Trigonal ZrTi3C2S2 from first principles

The starting structure is a calculated one from the Open Quantum Materials Database.

How was it computed?
PBEsol: plane-wave DFT (our DFT code), gave the structure
PET-OMat-S: machine-learned potential, relaxed for itself
r2SCAN: meta-GGA DFT (our DFT code), relaxed for itself

Computing times, on virtual CPUs of a shared AMD EPYC server
Method | k-points | One run
PBEsol (our DFT code) | 13×13×3 | 25 s on 1 CPU
r2SCAN (our DFT code) | 13×13×3 | 32 s on 1 CPU
MS-B86bl (VASP) | 13×13×3 | not given
HSE06 (our DFT code) | 12×12×3 | 52 s on 6 CPUs
PET-OMat-S | n/a | under 1 s on 1 CPU
One run is the wall time to compute the 8-atom cell from scratch, at fixed geometry with those k-points, plus any analysis of its bands, orbitals and charges, which differs between methods.

The formation energy's elemental references include diamond-cubic C and the S8 molecule. The density of states is a broadened average over interpolated bands, and can be 20% or more from the value at the Fermi level itself.

Where are the atoms?
data_ZrTi3C2S2
_symmetry_space_group_name_H-M 'P3m1'
_symmetry_Int_Tables_number 156
_cell_length_a 3.226
_cell_length_b 3.226
_cell_length_c 11.387
_cell_angle_alpha 90
_cell_angle_beta 90
_cell_angle_gamma 120
loop_
_atom_site_label
_atom_site_fract_x
_atom_site_fract_y
_atom_site_fract_z
C1 0.6667 0.3333 0.5959
C2 0.6667 0.3333 0.1141
S1 0 0 0.354
S2 0.3333 0.6667 0.8371
Ti1 0 0 0.6918
Ti2 0.3333 0.6667 0.4996
Ti3 0.3333 0.6667 0.2079
Zr1 0 0 0.9997

What does the calculation predict?
Property | PBEsol | PET-OMat-S | r2SCAN
Formation energy (eV/atom) | −1.402 | −1.288 | −1.477
Volume per atom (Å³) | 12.83 | 13.26 | 13.23
Bulk modulus (GPa) | 190 | 174 | 182
Density of states at E_F (states/eV per atom) | 0.24 | n/a | 0.25
Shear modulus (GPa) | 139 | 124 | 134
Debye temperature from elasticity (K) | 725 | 690 | 716

It has no band gap in PBEsol, and the states at the Fermi level are mainly Ti d. It has none in HSE06 either.

What is known of its stability?
At 0 K, PBEsol finds no imaginary vibration at the zone centre.